Relaxed structures: YAl3

Films of YAl3 with (0001) faces were cut to different thicknesses. Each has the bulk's composition, and bare surfaces. The in-plane lattice was held at the bulk's, and all atoms relaxed.

The (0001) surface of YAl3 (P63/mmc), 4.6 Å film, relaxed in PBEsol (GPAW):
8
Lattice="6.2304 0 0 -3.1152 5.3957 0 0 0 15.2826" pbc="T T F"
Al 1.348 0.778 6.473
Al 4.882 0.778 6.473
Al 3.115 3.839 6.473
Y 0 3.597 6.722
Y 3.115 1.799 8.561
Al 0 1.557 8.81
Al -1.767 4.617 8.81
Al 1.767 4.617 8.81

The (0001) surface of YAl3 (P63/mmc), 6.8 Å film, relaxed in PBEsol (GPAW):
12
Lattice="6.2304 0 0 -3.1152 5.3957 0 0 0 17.5652" pbc="T T F"
Al 1.415 0.817 6.475
Al 4.816 0.817 6.475
Al 3.115 3.762 6.475
Y 0 3.597 6.647
Al 0 1.549 8.783
Y 3.115 1.799 8.783
Al -1.774 4.621 8.783
Al 1.774 4.621 8.783
Y 0 3.597 10.918
Al 1.415 0.817 11.09
Al 4.816 0.817 11.09
Al 3.115 3.762 11.09

The (0001) surface of YAl3 (P63/mmc), 9.1 Å film, relaxed in PBEsol (GPAW):
16
Lattice="6.2304 0 0 -3.1152 5.3957 0 0 0 19.8478" pbc="T T F"
Al 1.449 0.837 6.461
Al 4.781 0.837 6.461
Al 3.115 3.722 6.461
Y 0 3.597 6.553
Al 0 1.584 8.765
Al -1.743 4.604 8.765
Al 1.743 4.604 8.765
Y 3.115 1.799 8.862
Y 0 3.597 10.986
Al 1.372 0.792 11.083
Al 4.858 0.792 11.083
Al 3.115 3.812 11.083
Y 3.115 1.799 13.295
Al 0 1.674 13.387
Al -1.666 4.559 13.387
Al 1.666 4.559 13.387
